Triclinic Mg4ZnIn5 from first principles

The starting structure is a calculated one from the Alexandria database (agm006117832).

The geometry is from r2SCAN (our DFT code, 500 eV cutoff) under symmetry constraints. Values from PBEsol (our DFT code) and the machine-learned potential PET-OMat-S follow a separate relaxation.

Computing times, on virtual CPUs of a shared AMD EPYC server
Method | k-points | One run
r2SCAN (our DFT code) | 6×5×4 | 88 s on 1 CPU
r2SCAN (VASP) | 6×5×4 | not given
PBEsol (our DFT code) | 6×5×4 | 58 s on 1 CPU
r2SCAN+D3(BJ)-ATM (our DFT code) | 6×5×4 | 62 s on 1 CPU
r2SCAN-L (VASP) | 6×5×4 | not given
OFR2 (VASP) | 6×5×4 | not given
HSE06 (our DFT code) | 6×5×4 | 80 s on 4 CPUs
PET-OMat-S | n/a | under 1 s on 1 CPU
One run is the wall time to compute the 10-atom cell from scratch, at fixed geometry with those k-points, plus any analysis of its bands, orbitals and charges, which differs between methods.

The density of states is a broadened average over interpolated bands, and can be 20% or more from the value at the Fermi level itself.

The crystal is triclinic (P-1). Its primitive cell in POSCAR format:
Mg4ZnIn5
1.0
5.4119 0.0512 -0.022
1.7113 6.0718 0.0599
1.8887 1.2818 6.805
Mg Zn In
4 1 5
Direct
0.2026 0.2976 0.6051
0.7974 0.7024 0.3949
0.3993 0.1064 0.1899
0.6007 0.8936 0.8101
0 0 0
0 0.5 0
0.2033 0.8102 0.6074
0.7967 0.1898 0.3926
0.3828 0.6171 0.2046
0.6172 0.3829 0.7954

Formation energy (eV/atom): r2SCAN gives −0.076, PBEsol gives −0.072, PET-OMat-S gives −0.059
Volume per atom (Å³): r2SCAN gives 22.28, PBEsol gives 22.02, PET-OMat-S gives 23.10
Bulk modulus (GPa): PBEsol gives 47, PET-OMat-S gives 40
Density of states at E_F (states/eV per atom): r2SCAN gives 0.34, PBEsol gives 0.37
Highest phonon at Γ (cm⁻¹): PBEsol gives 225, PET-OMat-S gives 199

It has no band gap in r2SCAN. It has none in HSE06 either. With 8×7×6 k-points in place of 6×5×4, r2SCAN gives a density of states at E_F of 0.38 states/eV per atom.

At 0 K, PET-OMat-S finds no imaginary vibration in a supercell of 80 atoms.